Triclinic CuAg3Ge2S6 from first principles

CuAg3Ge2S6 was built from Cu2GeS3 (Imm2) by replacing 75% of the Cu by Ag in an ordered pattern.

How was it computed?
Structure relaxed by r2SCAN in the program VASP. Relaxed separately: PBEsol (VASP) and the machine-learned potential PET-OMAD-S.

Computing times, on virtual CPUs of a shared Intel Xeon server
Method | k-points | One run
r2SCAN (VASP) | 6×6×6 | not given
r2SCAN (GPAW) | 6×6×6 | 12 min on 8 CPUs
PBEsol (VASP) | 6×6×6 | not given
PET-OMAD-S | n/a | under 1 s on 1 CPU
One run is the wall time to compute the 12-atom cell from scratch, at fixed geometry with those k-points, plus any analysis of its bands, orbitals and charges, which differs between methods.

The formation energy's elemental references include the S8 molecule.

What does the calculation predict?
Property | Method and value
Band gap (eV) | r2SCAN gives 0.04, PBEsol gives 0.00
Formation energy (eV/atom) | r2SCAN gives −0.310, PBEsol gives −0.248, PET-OMAD-S gives −0.255
Volume per atom (Å³) | r2SCAN gives 21.07, PBEsol gives 20.61, PET-OMAD-S gives 20.58
Bulk modulus (GPa) | PET-OMAD-S gives 64

What is known of its stability?
At 0 K, PET-OMAD-S finds no imaginary vibration at the zone centre. Its r2SCAN energy of mixing from Cu2GeS3 and Ag2GeS3 in the Imm2 structure is +7 meV/atom.

Where are the atoms?
The crystal is triclinic, P1 (No. 1), with a = 6.742 Å, b = 6.818 Å, c = 6.861 Å, α = 102.3°, β = 100.9°, γ = 119.2°. Its sites are S (0.143, 0.155, 0.362), (0.625, 0.646, 0.857), (0.275, 0.918, 0.909), (0.777, 0.482, 0.373), (0.446, 0.769, 0.362), (0.991, 0.275, 0.883); Ag (0.816, 0.184, 0.493), (0.198, 0.883, 0.530), (0.655, 0.315, 0.959); Cu (0.342, 0.642, 0.003); Ge (0.021, 0.006, 0.989), (0.513, 0.525, 0.478).